Relaxed structures: In2GaAlN4

The amount of Cd in In2GaAlN4 was varied, by putting it in place of one In atom (site 1 of 2) in cells of 32 and 16 atoms. In each cell the atoms and the lattice relaxed.

Cd substituting for In (site 1 of 2) in In2GaAlN4 (I-4), 12.5% Cd, spin-polarized, relaxed in r2SCAN (VASP):
{"group": "I-4", "cell": {"a": 6.71, "c": 18.614}, "sites": [["Al", "8g", 0.2481, 0.2514, 0.1245], ["Cd", "2d", 0, 0.5, 0.75], ["Ga", "4e", 0, 0, 0.2514], ["Ga", "4f", 0, 0.5, 0.5008], ["In", "2a", 0, 0, 0], ["In", "2b", 0, 0, 0.5], ["In", "2c", 0, 0.5, 0.25], ["In", "8g", 0.2492, 0.2502, 0.8749], ["N", "8g", 0.023, 0.2695, 0.0631], ["N", "8g", 0.0237, 0.7673, 0.3143], ["N", "8g", 0.0246, 0.2676, 0.5643], ["N", "8g", 0.0248, 0.7787, 0.8161]]}

Cd substituting for In (site 1 of 2) in In2GaAlN4 (I-4), 12.5% Cd, spin-polarized, relaxed in PBEsol (VASP):
{"group": "I-4", "cell": {"a": 6.692, "c": 18.606}, "sites": [["Al", "8g", 0.2487, 0.251, 0.1247], ["Cd", "2d", 0, 0.5, 0.75], ["Ga", "4e", 0, 0, 0.2508], ["Ga", "4f", 0, 0.5, 0.5006], ["In", "2a", 0, 0, 0], ["In", "2b", 0, 0, 0.5], ["In", "2c", 0, 0.5, 0.25], ["In", "8g", 0.2488, 0.2503, 0.8747], ["N", "8g", 0.0224, 0.2695, 0.063], ["N", "8g", 0.0227, 0.7677, 0.314], ["N", "8g", 0.0236, 0.2677, 0.5639], ["N", "8g", 0.0239, 0.7769, 0.8157]]}

Cd substituting for In (site 1 of 2) in In2GaAlN4 (I-4), 25% Cd, spin-polarized, relaxed in r2SCAN (VASP):
16
Lattice="-2.3817 2.3917 -4.6476 2.3817 -2.3917 -4.6476 -4.7306 -4.7506 0" pbc="T T T"
N -3.801 -3.564 -8.188
N -0.995 -1.177 -8.157
N -5.954 -3.354 -5.781
N -3.523 -1.38 -5.781
N -1.139 -3.313 -5.735
N 1.156 -1.454 -5.735
In -4.716 -4.726 -4.649
Al -2.356 -2.355 -4.641
In -4.762 -0.008 -4.649
Al -2.391 2.371 -4.641
N -3.295 -3.562 -3.54
N -1.37 -1.198 -3.509
Ga -2.374 0.008 -2.356
Ga -2.357 -4.759 -2.325
Cd -4.739 -2.367 -2.341
In 0.008 -2.383 -2.332

Cd substituting for In (site 1 of 2) in In2GaAlN4 (I-4), 25% Cd, spin-polarized, relaxed in PBEsol (VASP):
16
Lattice="-2.3731 2.3768 -4.6381 2.3731 -2.3768 -4.6381 -4.7366 -4.744 0" pbc="T T T"
N -3.796 -3.554 -8.167
N -0.999 -1.176 -8.138
Ga -4.739 -2.37 -6.952
N -5.948 -3.362 -5.773
N -3.53 -1.377 -5.773
N -1.162 -3.322 -5.744
N 1.167 -1.427 -5.744
In -0.015 -4.766 -4.638
In -4.717 -4.727 -4.638
Al -2.361 -2.359 -4.636
Al -2.38 2.364 -4.636
N -3.309 -3.561 -3.529
N -1.369 -1.196 -3.5
Cd -4.739 -2.37 -2.323
In 0.002 -2.374 -2.324
Ga -2.371 0.002 -2.333
